Relaxed structures: Cs4Ag2PBi

One point defect at a time was put into Cs4Ag2PBi: Ag vacancy; Ag-on-Bi antisite; Cs interstitial. The perfect cell has 32 atoms. Its lattice was held, and the atoms relaxed.

Cs4Ag2PBi (Amm2), relaxed in r2SCAN:
{"group": "Amm2", "cell": {"a": 6.813, "b": 11.47, "c": 8.174}, "sites": [["Ag", "4c", 0.283, 0, 0.3164], ["Bi", "2a", 0, 0, 0.5621], ["Cs", "4d", 0, 0.1623, 0.0009], ["Cs", "4e", 0.5, 0.174, 0.6949], ["P", "2b", 0.5, 0, 0.0803]]}

A neutral Ag vacancy in Cs4Ag2PBi (Amm2), 32-atom cell, relaxed in r2SCAN:
31
Lattice="-6.8127 0 8.1737 -6.8127 0 -8.1737 0 -11.4697 0" pbc="T T T"
Cs -6.797 -9.603 -8.138
Cs -6.797 -1.867 -8.138
Bi -6.817 0 -4.495
Cs -6.838 -7.583 -4.137
Cs -6.838 -3.887 -4.137
Ag -8.81 0 -2.584
Cs -10.216 -7.733 -1.585
Cs -3.36 -7.747 -1.599
Cs -10.216 -3.737 -1.585
Cs -3.36 -3.722 -1.599
P -10.281 0 -0.664
Bi -6.795 -5.735 -0.531
P -3.352 0 -0.54
Cs -6.684 -9.635 -0.149
Cs -6.684 -1.834 -0.149
Ag -11.68 -5.735 1.494
Ag -8.721 -5.735 1.483
Ag -4.882 -5.735 1.486
Ag -1.938 -5.735 1.488
Cs -10.218 -9.479 2.495
Cs -3.473 -9.469 2.538
Cs -10.218 -1.991 2.495
Cs -3.473 -2.001 2.538
P -10.197 -5.735 3.417
P -3.411 -5.735 3.424
Bi -6.911 0 3.592
Cs -6.808 -7.596 4.068
Cs -6.808 -3.874 4.068
Ag -4.944 0 5.568
Ag -8.78 0 5.686
Bi -6.807 -5.735 7.669

A neutral Ag vacancy in Cs4Ag2PBi (Amm2), 32-atom cell, relaxed in PBEsol:
31
Lattice="-6.6882 0 8.0335 -6.6882 0 -8.0335 0 -11.2794 0" pbc="T T T"
Cs -6.679 -9.44 -7.985
Cs -6.679 -1.84 -7.985
Bi -6.678 0 -4.425
Cs -6.714 -7.463 -4.068
Cs -6.714 -3.816 -4.068
Ag -8.651 0 -2.532
Cs -10.032 -7.608 -1.555
Cs -3.292 -7.62 -1.569
Cs -10.032 -3.672 -1.555
Cs -3.292 -3.659 -1.569
Bi -6.667 -5.64 -0.574
P -10.116 0 -0.636
P -3.295 0 -0.512
Cs -6.551 -9.469 -0.147
Cs -6.551 -1.81 -0.147
Ag -11.459 -5.64 1.474
Ag -8.536 -5.64 1.452
Ag -4.812 -5.64 1.457
Ag -1.904 -5.64 1.465
Cs -10.032 -9.316 2.445
Cs -10.032 -1.963 2.445
Cs -3.41 -9.315 2.5
Cs -3.41 -1.965 2.5
P -9.989 -5.64 3.376
P -3.361 -5.64 3.382
Bi -6.797 0 3.487
Cs -6.681 -7.479 4.011
Cs -6.681 -3.801 4.011
Ag -4.876 0 5.467
Ag -8.621 0 5.584
Bi -6.678 -5.64 7.516

A neutral Ag-on-Bi antisite in Cs4Ag2PBi (Amm2), 32-atom cell, relaxed in r2SCAN:
{"group": "Amm2", "cell": {"a": 11.47, "b": 13.625, "c": 16.347}, "sites": [["Ag", "2a", 0, 0, 0.2627], ["Ag", "4d", 0, 0.1126, 0.8409], ["Ag", "4d", 0, 0.1761, 0.3383], ["Ag", "4e", 0.5, 0.1388, 0.093], ["Ag", "4e", 0.5, 0.1436, 0.5911], ["Bi", "2a", 0, 0, 0.6977], ["Bi", "2b", 0.5, 0, 0.4691], ["Bi", "2b", 0.5, 0, 0.968], ["Cs", "4c", 0.1589, 0, 0.479], ["Cs", "4c", 0.1643, 0, 0.0191], ["Cs", "4c", 0.3294, 0, 0.2507], ["Cs", "4c", 0.3353, 0, 0.7474], ["Cs", "8f", 0.1739, 0.2421, 0.6494], ["Cs", "8f", 0.3252, 0.2443, 0.9022], ["P", "4d", 0, 0.2193, 0.962], ["P", "4e", 0.5, 0.2481, 0.2099]]}

A neutral Ag-on-Bi antisite in Cs4Ag2PBi (Amm2), 32-atom cell, relaxed in PBEsol:
{"group": "Amm2", "cell": {"a": 11.279, "b": 13.376, "c": 16.067}, "sites": [["Ag", "2a", 0, 0, 0.2612], ["Ag", "4d", 0, 0.1107, 0.8404], ["Ag", "4d", 0, 0.1769, 0.3387], ["Ag", "4e", 0.5, 0.139, 0.0939], ["Ag", "4e", 0.5, 0.1423, 0.5908], ["Bi", "2a", 0, 0, 0.6944], ["Bi", "2b", 0.5, 0, 0.466], ["Bi", "2b", 0.5, 0, 0.9673], ["Cs", "4c", 0.1593, 0, 0.4782], ["Cs", "4c", 0.1645, 0, 0.0193], ["Cs", "4c", 0.3284, 0, 0.251], ["Cs", "4c", 0.3345, 0, 0.7478], ["Cs", "8f", 0.1736, 0.2428, 0.6497], ["Cs", "8f", 0.3254, 0.244, 0.9026], ["P", "4d", 0, 0.2179, 0.9626], ["P", "4e", 0.5, 0.2499, 0.2113]]}

A neutral Cs interstitial in Cs4Ag2PBi (Amm2), 32-atom cell, relaxed in r2SCAN:
33
Lattice="-6.8127 0 8.1737 -6.8127 0 -8.1737 0 -11.4697 0" pbc="T T T"
Bi -6.702 -11.405 -5.126
Cs -6.741 -7.578 -4.108
Cs -6.767 -3.729 -3.991
Ag -8.351 -0.059 -2.859
Ag -5.272 -0.219 -2.737
Ag -11.433 -0.05 -2.62
Cs -9.932 -7.701 -2.108
Cs -10.124 -3.792 -1.758
Cs -3.493 -3.788 -1.619
Cs -3.618 -7.478 -1.1
P -9.779 -0.139 -0.894
P -3.723 -0.107 -0.855
Cs -0.586 -9.948 -0.592
Bi -6.925 -5.817 -0.316
Cs -13.408 -2.185 -0.196
Cs -6.87 -9.754 0.102
Cs -6.799 -1.991 0.147
Cs -11.186 -8.961 0.983
Ag -1.529 -5.735 1.346
Ag -11.921 -5.56 1.436
Ag -4.783 -5.573 1.502
Ag -8.982 -5.863 1.556
Cs -10.174 -1.984 2.288
Cs -3.359 -9.684 2.386
Cs -3.347 -2.105 2.385
P -3.087 -5.73 3.204
P -10.497 -5.746 3.441
Cs -6.479 -7.607 3.782
Bi -6.755 -0.168 3.767
Cs -7.023 -3.972 3.968
Cs -9.833 -9.39 4.135
Ag -8.903 -0.726 5.572
Bi -6.657 -6.031 7.314

A neutral Cs interstitial in Cs4Ag2PBi (Amm2), 32-atom cell, relaxed in PBEsol:
33
Lattice="-6.6882 0 8.0335 -6.6882 0 -8.0335 0 -11.2794 0" pbc="T T T"
Bi -6.588 -11.216 -5.077
Cs -6.609 -7.469 -4.011
Cs -6.646 -3.658 -3.908
Ag -8.191 -0.062 -2.81
Ag -5.182 -0.198 -2.702
Ag -11.213 -0.048 -2.571
Cs -9.726 -7.568 -2.042
Cs -9.928 -3.729 -1.705
Cs -3.433 -3.734 -1.597
Cs -3.563 -7.369 -1.105
P -9.586 -0.132 -0.851
P -3.678 -0.098 -0.82
Cs -0.598 -9.784 -0.605
Bi -6.779 -5.722 -0.302
Cs -13.187 -2.161 -0.208
Cs -6.748 -9.587 0.117
Cs -6.674 -1.96 0.146
Cs -11.027 -8.819 0.956
Ag -1.479 -5.641 1.326
Ag -11.746 -5.47 1.414
Ag -8.832 -5.778 1.539
Ag -4.638 -5.481 1.483
Cs -3.293 -9.519 2.345
Cs -3.29 -2.072 2.348
Cs -9.997 -1.946 2.251
P -2.985 -5.634 3.196
P -10.335 -5.639 3.397
Cs -6.317 -7.483 3.718
Bi -6.635 -0.168 3.688
Cs -6.895 -3.904 3.882
Cs -9.624 -9.207 4.021
Ag -8.778 -0.712 5.464
Bi -6.542 -5.941 7.139
